Relaxed structures: PbSiGe2

Biaxial strain was applied to PbSiGe2 in the (11-20) plane. Positive strain is tensile. The atoms and the rest of the lattice relaxed, so that the only stress is the imposed one.

PbSiGe2 (P3m1), -1% biaxial strain in the (11-20) plane, relaxed in PBEsol (VASP):
{"group": "Cm", "cell": {"a": 7.126, "b": 4.196, "c": 13.732, "beta": 90.0}, "sites": [["Ge", "2a", 0.1675, 0.5, 0.717], ["Ge", "2a", 0.1679, 0.5, 0.04], ["Ge", "2a", 0.168, 0.5, 0.5366], ["Ge", "2a", 0.3325, 0, 0.4839], ["Pb", "2a", 0.3313, 0, 0.9586], ["Pb", "2a", 0.3323, 0, 0.2865], ["Si", "2a", 0.1686, 0.5, 0.2122], ["Si", "2a", 0.3319, 0, 0.7651]]}

PbSiGe2 (P3m1), -2% biaxial strain in the (11-20) plane, relaxed in PBEsol (VASP):
{"group": "Cm", "cell": {"a": 7.054, "b": 4.234, "c": 13.593, "beta": 90.0}, "sites": [["Ge", "2a", 0.1687, 0.5, 0.7176], ["Ge", "2a", 0.1692, 0.5, 0.5362], ["Ge", "2a", 0.1697, 0.5, 0.0396], ["Ge", "2a", 0.3312, 0, 0.4849], ["Pb", "2a", 0.3297, 0, 0.9583], ["Pb", "2a", 0.3308, 0, 0.2868], ["Si", "2a", 0.1701, 0.5, 0.2127], ["Si", "2a", 0.3307, 0, 0.7639]]}

PbSiGe2 (P3m1), -3% biaxial strain in the (11-20) plane, relaxed in PBEsol (VASP):
{"group": "Cm", "cell": {"a": 6.982, "b": 4.272, "c": 13.454, "beta": 90.0}, "sites": [["Ge", "2a", 0.1701, 0.5, 0.5358], ["Ge", "2a", 0.1701, 0.5, 0.7181], ["Ge", "2a", 0.1717, 0.5, 0.0393], ["Ge", "2a", 0.3295, 0, 0.4859], ["Pb", "2a", 0.3281, 0, 0.958], ["Pb", "2a", 0.329, 0, 0.2869], ["Si", "2a", 0.1717, 0.5, 0.2132], ["Si", "2a", 0.3297, 0, 0.7628]]}

PbSiGe2 (P3m1), -3% biaxial strain in the (11-20) plane, other dimensions held, relaxed in PBEsol (VASP):
{"group": "Cm", "cell": {"a": 6.982, "b": 4.156, "c": 13.454, "beta": 90.0}, "sites": [["Ge", "2a", 0.1688, 0.5, 0.0398], ["Ge", "2a", 0.1688, 0.5, 0.7175], ["Ge", "2a", 0.169, 0.5, 0.5363], ["Ge", "2a", 0.3317, 0, 0.485], ["Pb", "2a", 0.33, 0, 0.9575], ["Pb", "2a", 0.3309, 0, 0.2875], ["Si", "2a", 0.1692, 0.5, 0.2128], ["Si", "2a", 0.3315, 0, 0.7636]]}
